Relaxed structures: GaSn

The outermost plane of Sn on both faces of a (100) film of GaSn was replaced by Si, Ge or Pb. The film has 8 atoms in its cell. They relaxed, at the in-plane lattice that an earlier step gave it.

A (100) film of GaSn, about 11 Å thick, relaxed in PBE (GPAW):
8
Lattice="5.5488 0 0 0 3.0967 0 0 0 21.3233" pbc="T T F"
Sn 0 1.164 6.312
Ga 2.774 1.155 7.103
Ga 0 2.724 8.86
Sn 2.774 2.698 9.72
Sn 0 1.15 11.604
Ga 2.774 1.175 12.463
Ga 0 2.704 14.22
Sn 2.774 2.713 15.011

A (100) film of GaSn, about 11 Å thick, with Si for the outermost Sn, relaxed in PBE (GPAW):
8
Lattice="5.5488 0 0 0 3.0967 0 0 0 21.4732" pbc="T T F"
Si 0 1.177 6.874
Ga 2.774 1.157 7.11
Ga 0 2.732 8.975
Sn 2.774 2.675 9.796
Sn 0 1.127 11.677
Ga 2.774 1.184 12.498
Ga 0 2.706 14.364
Si 2.774 2.725 14.599

A (100) film of GaSn, about 11 Å thick, with Ge for the outermost Sn, relaxed in PBE (GPAW):
8
Lattice="5.5488 0 0 0 3.0967 0 0 0 21.4732" pbc="T T F"
Ge 0 1.173 6.763
Ga 2.774 1.152 7.156
Ga 0 2.725 8.967
Sn 2.774 2.692 9.82
Sn 0 1.143 11.653
Ga 2.774 1.177 12.507
Ga 0 2.701 14.317
Ge 2.774 2.721 14.71

A (100) film of GaSn, about 11 Å thick, with Pb for the outermost Sn, relaxed in PBE (GPAW):
8
Lattice="5.5488 0 0 0 3.0967 0 0 0 21.4732" pbc="T T F"
Pb 0 1.166 5.934
Ga 2.774 1.148 7.247
Ga 0 2.74 8.67
Sn 2.774 2.689 9.897
Sn 0 1.14 11.576
Ga 2.774 1.191 12.803
Ga 0 2.696 14.226
Pb 2.774 2.714 15.54
